Relaxed structures from a DFT study of interstitial F in SiO2 (P3221)

They can include metastable forms and reference structures, such as a clean host or a free molecule. Learned potentials proposed many of the starting structures, and made any amorphous part.

A periodic cell (FO48Si24, charge -1), relaxed in r2SCAN:
73
Lattice="-4.9196 -8.521 0 -9.8392 0 0 0 0 -10.8317" pbc="T T T"
Si -1.216 -2.05 -10.802
Si -13.331 -6.582 -10.713
O -7.113 -5.951 -10.241
O -9.593 -1.856 -10.187
O -4.592 -1.682 -10.195
F -12.978 -8.163 -10.095
O -11.915 -5.999 -10.084
O -7.063 -2.384 -9.782
O -9.474 -6.826 -9.659
O -4.689 -6.559 -9.58
O -2.196 -2.516 -9.606
Si -8.487 -2.194 -9.069
Si -10.904 -6.53 -8.959
Si -6.153 -6.434 -9.032
Si -3.664 -2.24 -9
O -6.687 -7.842 -8.424
O -8.911 -3.596 -8.368
O -4.261 -3.596 -8.372
O -11.286 -7.878 -8.154
O -8.403 -1.115 -7.87
O -10.772 -5.367 -7.84
O -6.187 -5.344 -7.825
O -3.579 -1.13 -7.822
Si -12.407 -8.502 -7.186
Si -7.566 -8.475 -7.232
Si -9.874 -4.195 -7.224
Si -5.191 -4.234 -7.217
O -13.386 -7.337 -6.643
O -8.473 -7.324 -6.56
O -10.858 -3.057 -6.63
O -6.095 -3.078 -6.556
O -4.244 -4.872 -6.068
O -1.687 -0.574 -6.08
O -8.966 -4.785 -6.016
O -6.699 -0.627 -5.923
Si -3.649 -6.243 -5.463
Si -8.513 -6.204 -5.394
Si -1.172 -1.967 -5.449
Si -6.158 -2.024 -5.337
O -12.026 -5.949 -4.844
O -9.575 -1.73 -4.761
O -7.065 -6.034 -4.714
O -4.695 -1.85 -4.688
O -4.614 -6.822 -4.305
O -9.562 -6.687 -4.271
O -2.198 -2.51 -4.326
O -7.158 -2.592 -4.203
Si -11.054 -6.524 -3.682
Si -6.035 -6.573 -3.584
Si -8.618 -2.299 -3.589
Si -3.622 -2.34 -3.581
O -11.564 -7.972 -3.202
O -6.574 -7.97 -2.973
O -9.211 -3.666 -2.978
O -4.026 -3.743 -2.91
O -11.022 -5.473 -2.452
O -5.908 -5.489 -2.409
O -8.518 -1.186 -2.43
O -3.527 -1.196 -2.44
Si -7.498 -0.026 -1.938
Si -10.122 -4.308 -1.802
Si -2.609 -0.036 -1.804
Si -4.897 -4.428 -1.699
O -13.267 -7.303 -1.389
O -8.454 -7.379 -1.207
O -11.046 -3.157 -1.153
O -5.845 -3.266 -1.084
O -6.397 -0.712 -0.971
O -9.161 -4.914 -0.657
O -3.981 -5.083 -0.587
O -1.712 -0.649 -0.607
Si -5.997 -2.002 -0.101
Si -8.558 -6.271 -0.03

A periodic cell (FO48Si24, charge +1), relaxed in r2SCAN:
73
Lattice="-4.9196 -8.521 0 -9.8392 0 0 0 0 -10.8317" pbc="T T T"
Si -13.396 -6.25 -10.81
Si -10.978 -1.994 -10.806
Si -6.045 -2.003 -10.811
O -7.008 -6.343 -10.599
O -11.936 -6.017 -10.172
O -9.514 -1.753 -10.179
O -4.569 -1.794 -10.187
O -9.481 -6.771 -9.646
O -4.535 -6.724 -9.575
O -6.805 -5.171 -9.636
O -2.11 -2.513 -9.616
O -7.035 -2.438 -9.612
Si -10.95 -6.513 -8.987
Si -6.014 -6.503 -9.047
Si -8.509 -2.224 -8.999
Si -3.574 -2.248 -9.013
O -11.473 -7.887 -8.338
O -6.67 -7.74 -8.317
O -8.985 -3.613 -8.334
O -4.109 -3.638 -8.328
O -8.484 -1.08 -7.853
O -3.525 -1.118 -7.859
O -10.864 -5.381 -7.847
F -5.716 -5.514 -7.546
Si -12.443 -8.491 -7.193
Si -7.563 -8.483 -7.165
Si -9.94 -4.234 -7.189
Si -4.87 -4.134 -7.023
O -13.362 -7.317 -6.563
O -10.889 -3.077 -6.59
O -8.529 -7.379 -6.509
O -5.997 -3.142 -6.51
O -9.033 -4.862 -6.002
O -6.614 -0.623 -6.025
O -1.664 -0.586 -6.048
O -3.976 -4.804 -5.906
Si -10.971 -1.976 -5.411
Si -6.088 -1.982 -5.351
Si -13.373 -6.268 -5.333
Si -8.517 -6.245 -5.348
O -11.896 -6.073 -4.752
O -7.012 -6.05 -4.792
O -4.599 -1.791 -4.769
O -9.522 -1.717 -4.752
O -2.139 -2.534 -4.275
O -4.568 -6.762 -4.2
O -7.078 -2.498 -4.195
O -9.456 -6.731 -4.128
Si -6.048 -6.544 -3.583
Si -8.55 -2.255 -3.576
Si -3.594 -2.334 -3.617
Si -10.947 -6.556 -3.541
O -4.131 -3.713 -2.979
O -9.105 -3.649 -2.982
O -11.502 -7.942 -2.939
O -6.6 -7.923 -2.946
O -10.968 -5.429 -2.38
O -6.016 -5.425 -2.419
O -8.475 -1.165 -2.385
O -3.516 -1.247 -2.434
Si -10.023 -4.256 -1.805
Si -5.069 -4.281 -1.788
Si -2.627 -0.068 -1.82
Si -7.52 -0.022 -1.764
O -8.617 -7.506 -1.247
O -13.371 -7.394 -1.11
O -10.929 -3.108 -1.14
O -5.993 -3.124 -1.144
O -9.062 -4.916 -0.666
O -4.134 -4.89 -0.61
O -6.56 -0.614 -0.609
O -1.714 -0.612 -0.595
Si -8.671 -6.367 -0.134

A periodic cell (FO48Si24, atomic moments summing to 0.9 μB), relaxed in r2SCAN:
73
Lattice="-4.9196 -8.521 0 -9.8392 0 0 0 0 -10.8317" pbc="T T T"
Si -11.026 -2.09 -10.829
Si -13.338 -6.566 -10.73
O -7.167 -5.876 -10.207
O -9.552 -1.974 -10.214
O -4.588 -1.696 -10.193
O -11.91 -6.088 -10.12
F -13.415 -8.083 -10.017
O -4.718 -6.17 -9.666
O -7.041 -2.453 -9.698
O -9.48 -6.866 -9.641
O -2.183 -2.56 -9.649
Si -10.917 -6.593 -8.953
Si -6.197 -6.299 -9.004
Si -8.501 -2.296 -9.037
Si -3.622 -2.22 -9.009
O -6.535 -7.77 -8.433
O -8.938 -3.695 -8.355
O -4.225 -3.548 -8.328
O -11.378 -7.963 -8.24
O -8.451 -1.187 -7.858
O -3.479 -1.061 -7.895
O -10.821 -5.441 -7.824
O -6.196 -5.253 -7.782
Si -7.456 -8.442 -7.267
Si -9.921 -4.259 -7.206
Si -5.155 -4.176 -7.169
Si -7.547 -0.024 -7.199
O -13.438 -7.349 -6.697
O -8.386 -7.3 -6.612
O -10.891 -3.097 -6.639
O -6.055 -3.027 -6.507
O -4.215 -4.874 -6.055
O -1.607 -0.573 -6.115
O -9.02 -4.824 -5.985
O -6.737 -0.597 -5.913
Si -3.641 -6.272 -5.488
Si -1.149 -1.982 -5.472
Si -8.496 -6.232 -5.402
Si -6.145 -1.965 -5.302
O -11.999 -6.05 -4.888
O -9.545 -1.782 -4.785
O -7.054 -6.033 -4.714
O -4.68 -1.754 -4.667
O -9.531 -6.783 -4.293
O -4.595 -6.827 -4.304
O -2.19 -2.48 -4.338
O -7.113 -2.554 -4.151
Si -11.02 -6.577 -3.712
Si -6.025 -6.587 -3.601
Si -8.601 -2.303 -3.584
Si -3.601 -2.284 -3.589
O -11.516 -8.006 -3.148
O -6.547 -7.972 -2.96
O -9.16 -3.676 -2.96
O -4.05 -3.703 -2.937
O -11.012 -5.479 -2.522
O -5.907 -5.492 -2.416
O -8.542 -1.164 -2.438
O -3.496 -1.198 -2.401
Si -7.502 -0.041 -1.927
Si -4.96 -4.365 -1.775
Si -10.125 -4.324 -1.836
Si -2.563 -0.042 -1.779
O -13.251 -7.281 -1.383
O -8.409 -7.392 -1.172
O -11.068 -3.177 -1.201
O -5.871 -3.253 -1.057
O -6.514 -0.698 -0.827
O -3.962 -5.044 -0.653
O -9.224 -4.95 -0.653
O -1.647 -0.658 -0.598
Si -8.59 -6.28 -0.018
Si -6.021 -2.007 -0.03

A periodic cell (FO48Si24, atomic moments summing to 0.9 μB), relaxed in r2SCAN:
73
Lattice="-4.9196 -8.521 0 -9.8392 0 0 0 0 -10.8317" pbc="T T T"
Si -3.753 -6.16 -10.757
Si -6.193 -2.055 -10.793
O -9.604 -1.869 -10.264
O -7.192 -6.008 -10.158
O -12.11 -5.886 -10.182
O -4.726 -1.811 -10.175
O -9.674 -6.76 -9.739
O -2.252 -2.537 -9.685
O -4.715 -6.708 -9.59
O -7.157 -2.664 -9.649
Si -11.114 -6.505 -9.061
Si -8.635 -2.364 -9.068
Si -6.208 -6.561 -9.001
Si -3.713 -2.336 -9.026
O -11.727 -7.896 -8.542
O -6.726 -7.979 -8.437
O -9.188 -3.732 -8.433
O -4.242 -3.735 -8.418
O -8.596 -1.204 -7.943
O -10.983 -5.499 -7.802
O -6.124 -5.507 -7.789
O -3.627 -1.238 -7.843
Si -7.575 -0.112 -7.331
Si -5.097 -4.406 -7.213
Si -10.029 -4.344 -7.198
Si -2.688 -0.082 -7.226
O -8.51 -7.447 -6.554
O -13.339 -7.585 -6.451
O -6.013 -3.333 -6.469
O -10.928 -3.192 -6.523
O -6.454 -0.849 -6.455
O -4.057 -5.042 -6.16
O -9.002 -4.924 -6.098
O -1.706 -0.682 -6.094
Si -6.009 -2.054 -5.494
Si -13.37 -6.358 -5.403
Si -8.436 -6.28 -5.431
Si -10.981 -2.025 -5.409
O -6.922 -6.086 -4.901
O -4.529 -1.836 -4.888
O -11.911 -6.03 -4.803
O -9.516 -1.713 -4.809
F -11.135 -8.257 -4.3
O -7.032 -2.398 -4.293
O -4.51 -6.747 -4.172
O -2.1 -2.494 -4.192
O -9.314 -6.64 -4.131
Si -10.885 -6.686 -3.7
Si -6.015 -6.524 -3.634
Si -3.598 -2.257 -3.637
Si -8.466 -2.089 -3.644
O -6.567 -7.889 -2.97
O -4.159 -3.608 -2.956
O -8.99 -3.395 -2.852
O -10.868 -5.25 -2.729
O -8.328 -0.844 -2.622
O -6.057 -5.362 -2.505
O -3.59 -1.087 -2.52
O -11.325 -7.433 -2.268
Si -10.004 -4.177 -1.872
Si -7.547 -8.505 -1.841
Si -5.156 -4.205 -1.837
Si -12.502 -8.375 -1.611
O -8.475 -7.37 -1.184
O -11.058 -3.154 -1.205
O -6.111 -3.046 -1.238
O -13.578 -7.332 -1.043
O -9.149 -4.893 -0.705
O -1.738 -0.649 -0.664
O -4.299 -4.807 -0.602
O -6.831 -0.657 -0.446
Si -8.624 -6.26 -0.029
Si -1.255 -2.047 -0.026

A periodic cell (FO48Si24, atomic moments summing to 0.9 μB), relaxed in r2SCAN:
73
Lattice="-4.9196 -8.521 0 -9.8392 0 0 0 0 -10.8317" pbc="T T T"
Si -6.168 -1.99 -10.828
Si -1.269 -1.976 -10.828
Si -3.798 -6.2 -10.701
O -7.223 -6.024 -10.154
O -9.622 -1.748 -10.241
O -12.143 -5.954 -10.145
O -4.739 -1.746 -10.124
O -9.691 -6.797 -9.737
O -7.183 -2.61 -9.733
O -2.265 -2.467 -9.655
O -4.752 -6.676 -9.5
Si -8.637 -2.327 -9.095
Si -11.121 -6.547 -9.038
Si -6.257 -6.525 -8.957
Si -3.727 -2.296 -8.986
O -11.696 -7.939 -8.475
O -9.243 -3.711 -8.543
O -6.786 -7.927 -8.366
O -4.241 -3.713 -8.405
O -8.54 -1.267 -7.885
O -10.968 -5.513 -7.803
O -6.181 -5.434 -7.775
O -3.642 -1.228 -7.771
Si -10.007 -4.333 -7.265
Si -7.579 -0.128 -7.264
Si -5.102 -4.378 -7.195
Si -2.693 -0.081 -7.148
O -13.429 -7.596 -6.478
O -5.998 -3.269 -6.475
O -10.899 -3.218 -6.52
O -8.512 -7.48 -6.404
O -6.494 -0.763 -6.271
O -4.067 -5.05 -6.152
O -8.885 -4.885 -6.245
O -1.656 -0.701 -6.079
Si -13.38 -6.384 -5.406
Si -8.38 -6.184 -5.445
Si -10.925 -2.05 -5.404
Si -5.969 -2.034 -5.445
O -6.866 -6.019 -4.915
O -4.459 -1.893 -4.892
O -11.89 -6.188 -4.843
O -9.441 -1.778 -4.83
O -2.03 -2.497 -4.169
O -6.956 -2.4 -4.214
O -4.497 -6.734 -4.143
O -9.283 -6.325 -4.109
F -10.642 -8.237 -4.035
Si -10.85 -6.626 -3.664
Si -6.001 -6.483 -3.626
Si -3.536 -2.279 -3.625
Si -8.407 -2.054 -3.622
O -6.598 -7.835 -2.977
O -4.065 -3.634 -2.924
O -10.808 -5.085 -2.837
O -8.915 -3.298 -2.728
O -8.315 -0.737 -2.696
O -6.037 -5.319 -2.502
O -3.551 -1.1 -2.519
O -11.545 -7.168 -2.255
Si -7.562 -8.475 -1.847
Si -5.102 -4.197 -1.82
Si -9.982 -4.099 -1.831
Si -12.542 -8.291 -1.626
O -8.526 -7.352 -1.214
O -11.057 -3.107 -1.158
O -6.021 -3.003 -1.245
O -13.697 -7.419 -0.932
O -9.193 -4.895 -0.678
O -4.292 -4.84 -0.575
O -1.759 -0.588 -0.649
O -6.761 -0.595 -0.546
Si -8.657 -6.269 -0.027

A periodic cell (FO48Si24, charge -1), relaxed in r2SCAN:
73
Lattice="-4.9196 -8.521 0 -9.8392 0 0 0 0 -10.8317" pbc="T T T"
F -10.709 -7.42 -10.763
Si -8.393 -6.164 -10.786
Si -1.16 -2.01 -10.81
Si -13.379 -6.169 -10.726
O -6.866 -5.93 -10.276
O -4.73 -1.873 -10.285
O -9.555 -1.804 -10.135
O -12.042 -5.69 -9.998
O -2.228 -2.452 -9.687
O -4.531 -6.748 -9.575
O -7.123 -2.665 -9.6
O -9.192 -6.391 -9.403
Si -10.852 -6.598 -9.253
Si -3.708 -2.248 -9.09
Si -6.016 -6.485 -9.019
Si -8.566 -2.313 -8.959
O -11.43 -7.966 -8.514
O -6.625 -7.86 -8.419
O -9.159 -3.631 -8.279
O -4.176 -3.598 -8.348
O -3.67 -1.051 -8.004
O -8.412 -1.139 -7.864
O -10.902 -5.607 -7.833
O -6.005 -5.397 -7.815
Si -12.353 -8.488 -7.321
Si -7.592 -8.517 -7.303
Si -10.087 -4.404 -7.2
Si -5.071 -4.25 -7.174
O -13.289 -7.339 -6.671
O -8.485 -7.412 -6.557
O -11.086 -3.298 -6.534
O -6.002 -3.121 -6.494
O -1.76 -0.74 -6.194
O -6.523 -0.568 -6.114
O -9.104 -4.909 -5.996
O -4.115 -4.881 -6.029
Si -13.406 -6.29 -5.458
Si -1.239 -2.086 -5.476
Si -8.547 -6.293 -5.402
Si -6.075 -1.935 -5.398
O -9.593 -1.809 -4.91
O -7.067 -6.057 -4.795
O -11.988 -6.071 -4.724
O -4.627 -1.71 -4.725
O -4.609 -6.869 -4.358
O -9.511 -6.817 -4.209
O -2.186 -2.464 -4.215
O -7.118 -2.347 -4.236
Si -6.043 -6.605 -3.673
Si -8.615 -2.136 -3.668
Si -10.965 -6.546 -3.562
Si -3.639 -2.228 -3.556
O -6.605 -7.968 -3.022
O -9.068 -3.506 -2.95
O -11.476 -7.907 -2.872
O -4.182 -3.611 -2.937
O -8.665 -0.9 -2.626
O -5.915 -5.515 -2.5
O -10.869 -5.368 -2.465
O -3.559 -1.128 -2.372
Si -12.527 -8.504 -1.792
Si -7.497 -8.506 -1.78
Si -5.086 -4.331 -1.802
Si -9.948 -4.227 -1.802
O -6.144 -3.315 -1.158
O -13.303 -7.307 -1.055
O -8.333 -7.323 -1.096
O -10.93 -3.143 -1.125
O -8.953 -4.835 -0.693
O -6.914 -0.95 -0.735
O -1.603 -0.619 -0.66
O -4.146 -4.858 -0.616
Si -6.216 -2.18 -0.016

A periodic cell (FO48Si24, charge -1), relaxed in r2SCAN:
73
Lattice="-4.9196 -8.521 0 -9.8392 0 0 0 0 -10.8317" pbc="T T T"
Si -8.489 -6.223 -10.751
O -12.105 -5.983 -10.231
O -4.587 -1.855 -10.187
O -9.565 -1.795 -10.22
O -7.096 -5.968 -9.994
O -9.606 -6.692 -9.69
O -2.137 -2.661 -9.658
O -7.08 -2.462 -9.679
O -4.457 -6.498 -9.368
Si -11.099 -6.449 -9.098
Si -3.59 -2.363 -9.022
Si -8.546 -2.245 -9.049
Si -5.997 -6.501 -8.926
O -6.455 -7.974 -8.412
O -11.553 -7.846 -8.403
O -9.053 -3.627 -8.397
O -4.165 -3.681 -8.311
O -10.967 -5.356 -7.887
O -3.455 -1.194 -7.911
O -8.489 -1.119 -7.888
O -6.065 -5.456 -7.672
Si -2.523 -0.043 -7.282
Si -12.459 -8.497 -7.249
Si -9.978 -4.268 -7.238
Si -5.076 -4.307 -7.133
O -8.382 -7.383 -6.717
O -13.39 -7.403 -6.518
O -10.859 -3.12 -6.521
O -6.012 -3.144 -6.524
O -9 -4.907 -6.117
O -6.566 -0.618 -6.126
O -1.647 -0.626 -6.053
O -4.097 -4.887 -5.977
Si -8.431 -6.294 -5.528
Si -13.404 -6.281 -5.357
Si -10.946 -1.984 -5.376
Si -6.041 -1.966 -5.425
O -6.98 -6.089 -4.862
O -11.921 -6.076 -4.756
O -4.555 -1.736 -4.846
O -9.497 -1.708 -4.725
O -9.42 -6.833 -4.38
O -4.55 -6.778 -4.178
O -2.119 -2.458 -4.208
O -7.022 -2.41 -4.225
Si -10.843 -6.609 -3.667
Si -6.04 -6.523 -3.611
Si -8.471 -2.177 -3.561
Si -3.605 -2.203 -3.622
O -11.259 -8.058 -3.088
O -6.581 -7.892 -2.953
O -4.144 -3.572 -2.974
O -8.973 -3.572 -2.936
O -6.054 -5.305 -2.558
O -10.691 -5.494 -2.515
O -3.601 -1.036 -2.508
O -8.376 -1.048 -2.412
Si -12.249 -8.453 -1.857
Si -7.521 -8.506 -1.787
Si -9.885 -4.296 -1.814
Si -5.1 -4.221 -1.832
O -12.897 -7.097 -1.386
O -10.912 -3.227 -1.181
O -6.054 -3.067 -1.213
O -8.377 -7.341 -1.085
O -4.213 -4.827 -0.651
O -1.805 -0.792 -0.652
F -5.197 -7.167 -0.609
O -8.937 -4.84 -0.628
O -6.498 -0.575 -0.62
Si -3.8 -6.326 -0.09
Si -11.021 -2.116 -0.015
Si -6.054 -1.994 -0.008

A periodic cell (FO108Si54, charge -1), relaxed in r2SCAN:
163
Lattice="7.3794 -4.2605 -10.8317 0 8.521 -10.8317 7.3794 4.2605 10.8317" pbc="T T T"
O 8.762 5.434 -17.443
O 5.739 3.659 -16.891
Si 6.25 2.259 -16.263
O 7.685 2.434 -15.555
O 7.683 5.996 -15.104
Si 6.23 6.233 -14.451
Si 8.691 1.927 -14.39
Si 11.126 6.263 -14.447
O 5.724 4.838 -13.822
O 10.608 4.88 -13.796
O 8.22 0.544 -13.729
O 8.762 3.085 -13.258
O 6.315 7.346 -13.282
O 11.192 7.383 -13.284
Si 4.817 4.194 -12.649
Si 9.689 4.239 -12.627
Si 7.373 -0.154 -12.518
O 3.903 5.317 -11.963
O 8.756 5.385 -11.977
O 6.41 1.009 -11.906
O 3.444 7.872 -11.757
O 5.778 3.539 -11.534
O 10.633 3.624 -11.467
O 8.178 7.899 -11.491
O 13.053 7.881 -11.475
O 8.301 -0.8 -11.413
Si 3.824 6.558 -10.926
Si 6.295 2.187 -10.824
Si 8.687 6.52 -10.828
Si 13.576 6.496 -10.836
O 7.732 2.504 -10.161
O 5.263 6.807 -10.233
O 10.139 6.767 -10.175
O 2.783 6.142 -9.767
O 5.262 1.758 -9.654
O 7.688 6.037 -9.655
O 12.576 5.988 -9.674
O 7.604 -2.271 -9.589
O 10.182 1.756 -9.628
Si 1.35 6.334 -9.064
Si 6.159 -2.173 -8.997
Si 3.796 1.997 -9.037
Si 8.713 1.969 -8.996
Si 11.136 6.25 -9.012
Si 6.217 6.288 -9.042
O 8.15 0.601 -8.365
O 5.666 4.909 -8.418
O 10.601 4.87 -8.373
O 8.145 9.146 -8.389
O 13.03 9.192 -8.389
O 3.456 9.166 -8.184
O 3.842 3.122 -7.875
O 1.435 7.395 -7.851
O 6.276 7.387 -7.859
O 6.155 -1.083 -7.791
O 8.772 3.081 -7.818
O 11.229 7.358 -7.84
Si 7.181 0.015 -7.212
Si 4.755 4.289 -7.237
Si 9.683 4.253 -7.196
Si 2.354 8.543 -7.194
Si 7.205 8.539 -7.223
Si 12.154 8.526 -7.214
O 6.287 1.207 -6.596
O 11.259 1.194 -6.567
O 3.813 5.425 -6.587
O 8.732 5.4 -6.576
O 13.725 5.451 -6.639
O 11.191 9.637 -6.553
O 6.284 9.697 -6.586
O 3.229 -0.636 -6.069
O 0.792 3.664 -6.076
O 5.719 3.705 -6.075
O 8.133 7.908 -6.057
O 8.11 -0.608 -6.042
O 10.632 3.676 -6.02
O 3.171 7.897 -5.948
Si 3.754 -2.009 -5.407
Si 8.672 -1.991 -5.434
Si 1.321 2.28 -5.446
Si 6.243 2.321 -5.435
Si 11.172 2.292 -5.385
Si 3.738 6.505 -5.382
Si 8.659 6.525 -5.417
O 5.215 -1.772 -4.765
O 10.125 -1.747 -4.777
O 7.713 2.526 -4.805
O 2.789 2.552 -4.834
O 5.21 6.743 -4.761
O 10.119 6.765 -4.779
O 12.621 2.525 -4.726
O 5.253 1.825 -4.266
O 12.581 5.991 -4.319
O 5.209 10.293 -4.259
O 10.155 1.766 -4.241
O 2.773 5.955 -4.209
O 7.669 6.012 -4.247
O 10.14 10.256 -4.242
Si 3.766 2.001 -3.667
Si 8.683 1.999 -3.625
Si 13.647 1.981 -3.592
Si 6.208 6.229 -3.598
Si 11.14 6.231 -3.645
Si 8.68 10.499 -3.608
O 3.248 0.559 -3.181
O 8.152 0.612 -2.996
O 13.095 0.583 -2.992
O 5.682 4.844 -2.968
O 10.608 4.846 -3.009
O 8.132 9.114 -2.987
O 3.821 3.068 -2.454
O 8.719 3.115 -2.457
O 11.239 7.328 -2.465
O 8.751 11.613 -2.45
O 13.743 3.048 -2.396
O 6.285 7.339 -2.424
Si 2.36 0.009 -1.931
Si 7.231 -0.011 -1.819
Si 12.147 -0.001 -1.818
Si 4.737 4.221 -1.805
Si 9.664 4.262 -1.833
Si 7.211 8.507 -1.806
O 1.491 1.249 -1.408
O 6.301 1.136 -1.177
O 11.224 1.162 -1.188
O 3.822 5.384 -1.162
O 8.754 5.437 -1.211
O 6.257 9.642 -1.178
O 10.57 3.645 -0.652
O 5.685 3.622 -0.642
O 8.175 7.921 -0.645
Si 6.234 2.248 -0.004
Si 11.118 2.269 -0.014
Si 3.776 6.498 0.006
Si 8.717 6.535 -0.024
Si 1.421 1.953 0.112
O 7.707 2.508 0.602
O 5.249 6.739 0.619
O 10.184 6.748 0.61
O 7.637 10.964 0.647
F 1.754 0.369 0.729
O 2.851 2.526 0.717
O 12.535 2.563 0.661
O 10.126 1.728 1.143
O 7.724 6.021 1.141
O 5.301 1.74 1.205
Si 8.678 1.998 1.787
Si 6.27 6.284 1.786
Si 3.841 2.001 1.861
O 10.643 4.877 2.436
O 8.282 9.18 2.437
O 5.773 4.924 2.485
O 8.754 3.126 2.943
O 6.351 7.447 2.901
O 3.921 3.154 3.001
Si 4.824 4.307 3.637
Si 9.696 4.261 3.592
Si 7.298 8.573 3.561
O 8.773 5.424 4.217
O 5.746 3.697 4.82
Si 6.225 2.282 5.423
O 7.691 2.482 6.052
O 7.7 6.009 6.534

A periodic cell (FO108Si54, charge +1), relaxed in r2SCAN:
163
Lattice="7.3794 -4.2605 -10.8317 0 8.521 -10.8317 7.3794 4.2605 10.8317" pbc="T T T"
O 8.751 5.454 -17.433
O 5.715 3.671 -16.913
Si 6.23 2.282 -16.256
O 7.687 2.516 -15.609
O 7.712 6.033 -15.073
Si 8.676 1.994 -14.439
Si 11.219 6.133 -14.442
Si 6.237 6.257 -14.448
O 8.142 0.608 -13.808
O 10.655 4.766 -13.811
O 5.703 4.876 -13.816
O 8.733 3.09 -13.251
O 11.258 7.244 -13.278
O 6.286 7.38 -13.289
Si 7.21 0.001 -12.637
Si 9.691 4.225 -12.626
Si 4.77 4.268 -12.64
O 6.271 1.138 -11.982
O 3.835 5.412 -11.996
O 8.776 5.406 -12.021
O 8.147 -0.609 -11.461
O 5.72 3.655 -11.482
O 3.24 7.912 -11.461
O 8.162 7.898 -11.481
O 13.046 7.924 -11.451
O 10.611 3.634 -11.436
Si 6.224 2.272 -10.829
Si 3.769 6.526 -10.827
Si 8.694 6.514 -10.847
Si 13.602 6.534 -10.826
O 7.698 2.473 -10.194
O 5.234 6.759 -10.197
O 10.153 6.763 -10.205
O 2.764 6.033 -9.659
O 7.695 6.006 -9.68
O 12.611 6.028 -9.654
O 7.734 -2.444 -9.608
O 5.421 -0.928 -9.615
O 10.165 1.737 -9.646
O 5.237 1.83 -9.63
Si 6.26 -2.246 -9.068
Si 3.76 2.032 -9.016
Si 8.707 2.006 -9.033
Si 1.304 6.274 -9.021
Si 6.236 6.254 -9.035
Si 11.144 6.265 -9.031
O 8.177 0.604 -8.364
O 5.706 4.876 -8.384
O 10.613 4.891 -8.378
O 3.245 9.144 -8.391
O 8.193 9.127 -8.395
O 13.009 9.29 -8.337
O 8.755 3.103 -7.851
O 1.359 7.403 -7.861
O 6.308 7.375 -7.874
O 11.216 7.411 -7.888
O 3.798 3.149 -7.849
F 6.581 -1.259 -7.563
Si 4.753 4.283 -7.222
Si 9.683 4.267 -7.213
Si 2.304 8.54 -7.222
Si 7.241 8.52 -7.234
Si 12.105 8.549 -7.192
Si 7.432 0.114 -7.05
O 11.208 1.142 -6.574
O 3.833 5.437 -6.58
O 8.739 5.406 -6.575
O 13.667 5.424 -6.586
O 6.316 9.686 -6.616
O 6.312 1.107 -6.526
O 11.155 9.665 -6.534
O 5.684 3.635 -6.063
O 10.617 3.647 -6.051
O 8.16 7.911 -6.054
O 3.255 -0.601 -6.041
O 0.771 3.654 -6.04
O 3.222 7.929 -6.04
O 8.335 -0.549 -5.932
Si 3.761 -1.981 -5.378
Si 8.761 -2.022 -5.37
Si 1.296 2.269 -5.404
Si 6.203 2.281 -5.382
Si 11.148 2.266 -5.413
Si 3.758 6.544 -5.404
Si 8.679 6.529 -5.412
O 10.235 -1.859 -4.774
O 5.258 -1.769 -4.809
O 2.758 2.508 -4.763
O 7.683 2.494 -4.79
O 12.607 2.498 -4.773
O 5.221 6.775 -4.768
O 10.145 6.776 -4.786
O 12.604 6.051 -4.259
O 5.212 1.761 -4.229
O 10.143 1.765 -4.249
O 2.76 6.026 -4.243
O 7.684 6.028 -4.241
O 5.304 10.197 -4.244
O 10.174 10.317 -4.183
Si 3.746 2.002 -3.591
Si 8.681 1.995 -3.617
Si 13.6 1.991 -3.604
Si 6.22 6.266 -3.603
Si 11.144 6.277 -3.619
Si 8.688 10.527 -3.586
O 3.213 0.62 -2.958
O 8.157 0.615 -2.976
O 13.052 0.61 -2.966
O 5.698 4.873 -2.975
O 10.611 4.887 -2.992
O 8.162 9.138 -2.963
O 8.718 3.128 -2.465
O 3.827 3.111 -2.421
O 13.658 3.107 -2.437
O 6.286 7.377 -2.43
O 11.209 7.382 -2.441
O 8.72 11.642 -2.415
Si 12.124 -0.075 -1.842
Si 2.292 -0.001 -1.785
Si 7.223 -0.002 -1.808
Si 4.774 4.259 -1.798
Si 9.657 4.28 -1.845
Si 7.222 8.527 -1.797
O 11.043 1.003 -1.276
O 6.299 1.15 -1.166
O 3.839 5.404 -1.156
O 8.751 5.415 -1.163
O 6.29 9.685 -1.165
O 1.359 1.143 -1.127
O 10.596 3.59 -0.705
O 5.719 3.65 -0.635
O 8.15 7.915 -0.623
Si 10.981 2.144 -0.163
Si 1.344 2.291 0.001
Si 6.245 2.266 0.001
Si 3.782 6.513 0.015
Si 8.683 6.532 0.008
O 12.642 2.184 0.215
O 2.798 2.523 0.643
O 7.719 2.494 0.628
O 10.15 6.763 0.631
O 7.68 11.049 0.647
O 5.24 6.75 0.654
O 10.174 1.749 1.156
O 5.254 1.767 1.177
O 7.699 6.015 1.181
Si 3.793 2.004 1.814
Si 8.699 1.996 1.811
Si 6.239 6.253 1.824
O 5.719 4.87 2.472
O 10.638 4.907 2.469
O 8.159 9.152 2.452
O 3.84 3.113 2.986
O 8.791 3.115 2.965
O 6.295 7.379 2.981
Si 4.777 4.256 3.633
Si 9.698 4.278 3.623
Si 7.225 8.531 3.618
O 8.745 5.409 4.262
O 5.693 3.635 4.814
Si 6.261 2.248 5.413
O 7.723 2.501 6.045
O 7.683 6.013 6.596
